Crystal record: UCo4Al (F-43m)

This crystal was built from UNi4Al (F-43m) by replacing Ni by Co.

VASP relaxed the cell in PBEsol, with PBE PAW potentials (Al, Co, U), a 450 eV cutoff, Gaussian smearing of 0.1 eV. A copy was also relaxed with the hybrid HSE06 (our DFT code).

Computing times, on virtual CPUs of a shared AMD EPYC server
Method | k-points | One run
PBEsol (VASP) | 9×9×9 | not given
r2SCAN (VASP) | 9×9×9 | not given
rMS-RPBEl (VASP) | 9×9×9 | not given
HSE06 (our DFT code) | 7×7×7 | 2 min on 4 CPUs
HISS (our DFT code) | 7×7×7 | 2.2 min on 6 CPUs
One run is the wall time to compute the 6-atom cell from scratch, at fixed geometry with those k-points, plus any analysis of its bands, orbitals and charges, which differs between methods.

A machine-learned potential finds that this structure, once disturbed, distorts and gains at least 22 meV per atom. The properties listed below are for a state with no moment on Co. Spin-orbit coupling is strong in a 5f shell, and a method leaves it out unless its name or settings say otherwise. Spin-orbit coupling splits 5f bands by about 1 eV, so the gaps, masses and densities of states of a method without it are rough. PBEsol: Without a Hubbard U, the 5f levels lie too near the Fermi level, and PBEsol's volumes for magnetic 5f compounds are typically 4 to 5% below the measured ones. HSE06: A partly filled 5f shell can settle in one of several states, which need not be the lowest, nor the same in every cell. HSE06 tends to make a metal's bands too wide and its moments too large, so a GGA is often nearer to measurement. The density of states is a broadened average over interpolated bands, and can be 20% or more from the value at the Fermi level itself.

The crystal is cubic (F-43m). Its primitive cell in POSCAR format:
UCo4Al
1.0
-2.3737 -2.3737 3.3569
0 -4.7474 0
2.3737 -2.3737 3.3569
Al Co U
1 4 1
Direct
0.75 0.75 0.75
0.1231 0.1231 0.1231
0.6307 0.1231 0.1231
0.1231 0.6307 0.1231
0.1231 0.1231 0.6307
0.5 0.5 0.5

At 0 K, PBEsol in our DFT code finds it unstable, with imaginary vibration at the zone centre (down to 91i cm⁻¹).

Property | Method and value
Formation energy (eV/atom) | PBEsol gives −0.237, HSE06 gives 0.222
Volume per atom (Å³) | PBEsol gives 12.61, HSE06 gives 12.59
Density of states at E_F (states/eV per atom) | PBEsol gives 1.39, HSE06 gives 0.60

It has no band gap in PBEsol, and the states at the Fermi level are mainly Co d and U f. It has none in HSE06 or HISS either.